Crystal record: ZrNbCAs (P-3m1)

ZrNbCAs was built from TaNbCAs (P-3m1) by replacing Ta by Zr.

The DFT code relaxed the cell in r2SCAN, with the DFT code's soft PAW datasets, plane waves to 500 eV, Gaussian smearing of 0.1 eV. A copy was also relaxed with PBEsol and the machine-learned potential PET-OMAD-S.

Computing times, on virtual CPUs of a shared AMD EPYC server
Method | k-points | One run
r2SCAN | 14×14×3 | 49 s on 1 CPU
PBEsol | 14×14×3 | 30 s on 1 CPU
r2SCAN+SOC | 14×14×3 | 1.8 min on 1 CPU
HSEsol | 11×11×3 | 35 s on 6 CPUs
HSE06 | 11×11×3 | 35 s on 6 CPUs
PET-OMAD-S | n/a | under 1 s on 1 CPU
PBEsol+DMFT (w2dynamics) | 14×14×4 | not given
One run is the wall time to compute the 8-atom cell from scratch, at fixed geometry with those k-points, plus any analysis of its bands, orbitals and charges, which differs between methods. DMFT's k-points and times are for primitive cells, which can have fewer atoms, and one run covers its bands and all the iterations of its loop.

The formation energy's elemental references include diamond-cubic C. The resistivity is only the part that phonons cause in a perfect, ordered crystal, by the Boltzmann equation with harmonic phonons and no thermal expansion. In tests, half of 74 compounds measured 1.1 to 2 times r2SCAN's value, or 1.2 to 2.1 times PBEsol's, in part from their defects. A quarter measured more, carbides often several times as much, and a few about a third less than was computed. The mean over directions is the inverse of the mean conductivity, and is near a polycrystal's value.

Property | r2SCAN | PBEsol | PET-OMAD-S
Formation energy (eV/atom) | −1.007 | −0.941 | −0.925
Volume per atom (Å³) | 15.33 | 14.93 | 14.95
Resistivity from phonons at 300 K (mean over directions), in μΩ cm | 21.0 | 17.5 | n/a
Bulk modulus (GPa) | n/a | 198 | 177

It has no band gap in r2SCAN, and the states at the Fermi level are mainly Zr d and Nb d. It has none in HSEsol or HSE06 either. Dynamical mean-field theory (PBEsol+DMFT in w2dynamics; U = 3 eV and J = 0.48 eV on Nb d; a static U of 2 eV on As p) describes the paramagnet at 600 K. Such results depend on U and J, and some true Mott insulators stay metals. The paramagnet is a Fermi liquid. It has a mass enhancement of 1.0 and no large unscreened d moment.

At 0 K, r2SCAN finds no imaginary vibration in a supercell of 400 atoms.

The crystal is trigonal (P-3m1). Its primitive cell in fractional coordinates:
a, b, c = 3.396, 3.396, 12.279 Å; α, β, γ = 90°, 90°, 120°
C 0 0 0
C 0 0 0.5
As 0.3333 0.6667 0.7379
As 0.6667 0.3333 0.2621
Nb 0.3333 0.6667 0.4089
Nb 0.6667 0.3333 0.5911
Zr 0.3333 0.6667 0.1028
Zr 0.6667 0.3333 0.8972